Relaxed structures: SrPt2Cd4

In SrPt2Cd4, one Pt atom in 8 was replaced by Ni, Pd or Ir. All runs used one cell of 28 atoms, in which the atoms and the lattice relaxed.

SrPt2Cd4 (P42/mnm), relaxed in r2SCAN (doubtful: the k-mesh, or the interpolation on it, may be too coarse):
{"group": "P4_2/mnm", "cell": {"a": 8.326, "c": 4.439}, "sites": [["Cd", "8i", 0.0906, 0.341, 0.5], ["Pt", "4f", 0.2181, 0.7819, 0.5], ["Sr", "2a", 0, 0, 0]]}

SrPt2Cd4 (P42/mnm), relaxed in PBEsol (doubtful: the k-mesh, or the interpolation on it, may be too coarse):
{"group": "P4_2/mnm", "cell": {"a": 8.23, "c": 4.417}, "sites": [["Cd", "8i", 0.0913, 0.3428, 0.5], ["Pt", "4f", 0.219, 0.781, 0.5], ["Sr", "2a", 0, 0, 0]]}

SrPt2Cd4 (P42/mnm), relaxed in HSE06 (doubtful: the k-mesh, or the interpolation on it, may be too coarse):
{"group": "P4_2/mnm", "cell": {"a": 8.337, "c": 4.477}, "sites": [["Cd", "8i", 0.0912, 0.3418, 0.5], ["Pt", "4f", 0.2203, 0.7797, 0.5], ["Sr", "2a", 0, 0, 0]]}

Ni substituting for Pt in SrPt2Cd4 (P42/mnm), 1 in 8, relaxed in r2SCAN (doubtful: the k-mesh, or the interpolation on it, may be too coarse):
{"group": "Imm2", "cell": {"a": 8.837, "b": 11.706, "c": 11.792}, "sites": [["Cd", "4d", 0, 0.2043, 0.376], ["Cd", "4d", 0, 0.2183, 0.6273], ["Cd", "4d", 0, 0.2816, 0.1261], ["Cd", "4d", 0, 0.2846, 0.8744], ["Cd", "8e", 0.2429, 0.1223, 0.2159], ["Cd", "8e", 0.2484, 0.3734, 0.2842], ["Ni", "2a", 0, 0, 0.2763], ["Pt", "2a", 0, 0, 0.7188], ["Pt", "2b", 0, 0.5, 0.2166], ["Pt", "2b", 0, 0.5, 0.7803], ["Pt", "8e", 0.2486, 0.2814, 0.4998], ["Sr", "2a", 0, 0, 0.9953], ["Sr", "2b", 0, 0.5, 0.4993], ["Sr", "4c", 0.2462, 0.5, 0.0031]]}

Ni substituting for Pt in SrPt2Cd4 (P42/mnm), 1 in 8, relaxed in PBEsol (doubtful: the k-mesh, or the interpolation on it, may be too coarse):
{"group": "Imm2", "cell": {"a": 8.792, "b": 11.575, "c": 11.655}, "sites": [["Cd", "4d", 0, 0.2059, 0.6246], ["Cd", "4d", 0, 0.2195, 0.3721], ["Cd", "4d", 0, 0.2807, 0.8734], ["Cd", "4d", 0, 0.2837, 0.1259], ["Cd", "8e", 0.243, 0.1228, 0.7829], ["Cd", "8e", 0.2486, 0.3729, 0.7169], ["Ni", "2a", 0, 0, 0.7242], ["Pt", "2a", 0, 0, 0.2806], ["Pt", "2b", 0, 0.5, 0.2211], ["Pt", "2b", 0, 0.5, 0.7828], ["Pt", "8e", 0.2486, 0.2806, 0.5001], ["Sr", "2a", 0, 0, 0.0042], ["Sr", "2b", 0, 0.5, 0.501], ["Sr", "4c", 0.2464, 0.5, 0.9972]]}

Ni substituting for Pt in SrPt2Cd4 (P42/mnm), 1 in 8, relaxed in HSE06 (doubtful: the k-mesh, or the interpolation on it, may be too coarse):
{"group": "Imm2", "cell": {"a": 8.916, "b": 11.729, "c": 11.804}, "sites": [["Cd", "4d", 0, 0.2072, 0.3751], ["Cd", "4d", 0, 0.2182, 0.6268], ["Cd", "4d", 0, 0.281, 0.1262], ["Cd", "4d", 0, 0.2839, 0.8744], ["Cd", "8e", 0.244, 0.1228, 0.2168], ["Cd", "8e", 0.2487, 0.3735, 0.2836], ["Ni", "2a", 0, 0, 0.2743], ["Pt", "2a", 0, 0, 0.7209], ["Pt", "2b", 0, 0.5, 0.2185], ["Pt", "2b", 0, 0.5, 0.7783], ["Pt", "8e", 0.2488, 0.2792, 0.4999], ["Sr", "2a", 0, 0, 0.9963], ["Sr", "2b", 0, 0.5, 0.4995], ["Sr", "4c", 0.2458, 0.5, 0.003]]}

Pd substituting for Pt in SrPt2Cd4 (P42/mnm), 1 in 8, relaxed in r2SCAN (doubtful: the k-mesh, or the interpolation on it, may be too coarse):
{"group": "Imm2", "cell": {"a": 8.88, "b": 11.75, "c": 11.792}, "sites": [["Cd", "4d", 0, 0.2145, 0.3747], ["Cd", "4d", 0, 0.2153, 0.6249], ["Cd", "4d", 0, 0.2817, 0.1265], ["Cd", "4d", 0, 0.284, 0.8752], ["Cd", "8e", 0.2496, 0.3743, 0.2841], ["Cd", "8e", 0.2498, 0.3752, 0.7156], ["Pd", "2a", 0, 0, 0.2788], ["Pt", "2a", 0, 0, 0.7188], ["Pt", "2b", 0, 0.5, 0.2176], ["Pt", "2b", 0, 0.5, 0.7822], ["Pt", "8e", 0.2497, 0.2815, 0.4999], ["Sr", "2a", 0, 0, 0.9967], ["Sr", "2b", 0, 0.5, 0.5], ["Sr", "4c", 0.246, 0.5, 0.0025]]}

Pd substituting for Pt in SrPt2Cd4 (P42/mnm), 1 in 8, relaxed in PBEsol (doubtful: the k-mesh, or the interpolation on it, may be too coarse):
{"group": "Imm2", "cell": {"a": 8.84, "b": 11.61, "c": 11.652}, "sites": [["Cd", "4d", 0, 0.2159, 0.3742], ["Cd", "4d", 0, 0.2169, 0.6256], ["Cd", "4d", 0, 0.2805, 0.127], ["Cd", "4d", 0, 0.2827, 0.8746], ["Cd", "8e", 0.2496, 0.3738, 0.2828], ["Cd", "8e", 0.25, 0.1254, 0.2169], ["Pd", "2a", 0, 0, 0.2782], ["Pt", "2a", 0, 0, 0.7195], ["Pt", "2b", 0, 0.5, 0.2184], ["Pt", "2b", 0, 0.5, 0.7811], ["Pt", "8e", 0.2497, 0.2806, 0.4999], ["Sr", "2a", 0, 0, 0.9969], ["Sr", "2b", 0, 0.5, 0.4999], ["Sr", "4c", 0.2461, 0.5, 0.0023]]}

Pd substituting for Pt in SrPt2Cd4 (P42/mnm), 1 in 8, relaxed in HSE06 (doubtful: the k-mesh, or the interpolation on it, may be too coarse):
{"group": "Imm2", "cell": {"a": 8.961, "b": 11.765, "c": 11.812}, "sites": [["Cd", "4d", 0, 0.2157, 0.6247], ["Cd", "4d", 0, 0.2166, 0.3744], ["Cd", "4d", 0, 0.2809, 0.1266], ["Cd", "4d", 0, 0.2831, 0.8751], ["Cd", "8e", 0.2493, 0.3748, 0.7161], ["Cd", "8e", 0.2497, 0.3743, 0.2835], ["Pd", "2a", 0, 0, 0.2772], ["Pt", "2a", 0, 0, 0.721], ["Pt", "2b", 0, 0.5, 0.2198], ["Pt", "2b", 0, 0.5, 0.7801], ["Pt", "8e", 0.2498, 0.2793, 0.4999], ["Sr", "2a", 0, 0, 0.9968], ["Sr", "2b", 0, 0.5, 0.5002], ["Sr", "4c", 0.2455, 0.5, 0.0025]]}

Ir substituting for Pt in SrPt2Cd4 (P42/mnm), 1 in 8, relaxed in r2SCAN (doubtful: the k-mesh, or the interpolation on it, may be too coarse):
{"group": "Imm2", "cell": {"a": 8.848, "b": 11.783, "c": 11.778}, "sites": [["Cd", "4d", 0, 0.2109, 0.3762], ["Cd", "4d", 0, 0.2183, 0.6271], ["Cd", "4d", 0, 0.283, 0.1261], ["Cd", "4d", 0, 0.2844, 0.8756], ["Cd", "8e", 0.2486, 0.1247, 0.2161], ["Cd", "8e", 0.2497, 0.3749, 0.2841], ["Ir", "2a", 0, 0, 0.2781], ["Pt", "2a", 0, 0, 0.7164], ["Pt", "2b", 0, 0.5, 0.2168], ["Pt", "2b", 0, 0.5, 0.7821], ["Pt", "8e", 0.2494, 0.2829, 0.4998], ["Sr", "2a", 0, 0, 0.0023], ["Sr", "2b", 0, 0.5, 0.4983], ["Sr", "4c", 0.2463, 0, 0.4982]]}

Ir substituting for Pt in SrPt2Cd4 (P42/mnm), 1 in 8, relaxed in PBEsol (doubtful: the k-mesh, or the interpolation on it, may be too coarse):
{"group": "Imm2", "cell": {"a": 8.806, "b": 11.651, "c": 11.643}, "sites": [["Cd", "4d", 0, 0.2122, 0.3755], ["Cd", "4d", 0, 0.2191, 0.6276], ["Cd", "4d", 0, 0.2817, 0.1268], ["Cd", "4d", 0, 0.2834, 0.8752], ["Cd", "8e", 0.249, 0.1253, 0.2171], ["Cd", "8e", 0.2496, 0.3743, 0.283], ["Ir", "2a", 0, 0, 0.2769], ["Pt", "2a", 0, 0, 0.7178], ["Pt", "2b", 0, 0.5, 0.2177], ["Pt", "2b", 0, 0.5, 0.7808], ["Pt", "8e", 0.2494, 0.2817, 0.4999], ["Sr", "2a", 0, 0, 0.0021], ["Sr", "2b", 0, 0.5, 0.4983], ["Sr", "4c", 0.2461, 0, 0.498]]}

Ir substituting for Pt in SrPt2Cd4 (P42/mnm), 1 in 8, relaxed in HSE06 (doubtful: the k-mesh, or the interpolation on it, may be too coarse):
{"group": "Imm2", "cell": {"a": 8.916, "b": 11.804, "c": 11.797}, "sites": [["Cd", "4d", 0, 0.2109, 0.3759], ["Cd", "4d", 0, 0.2193, 0.6273], ["Cd", "4d", 0, 0.2823, 0.1263], ["Cd", "4d", 0, 0.2837, 0.8755], ["Cd", "8e", 0.2484, 0.1247, 0.2169], ["Cd", "8e", 0.2497, 0.3747, 0.2834], ["Ir", "2a", 0, 0, 0.2757], ["Pt", "2a", 0, 0, 0.7185], ["Pt", "2b", 0, 0.5, 0.219], ["Pt", "2b", 0, 0.5, 0.7799], ["Pt", "8e", 0.2494, 0.2807, 0.4999], ["Sr", "2a", 0, 0, 0.0028], ["Sr", "2b", 0, 0.5, 0.4979], ["Sr", "4c", 0.2455, 0, 0.4977]]}
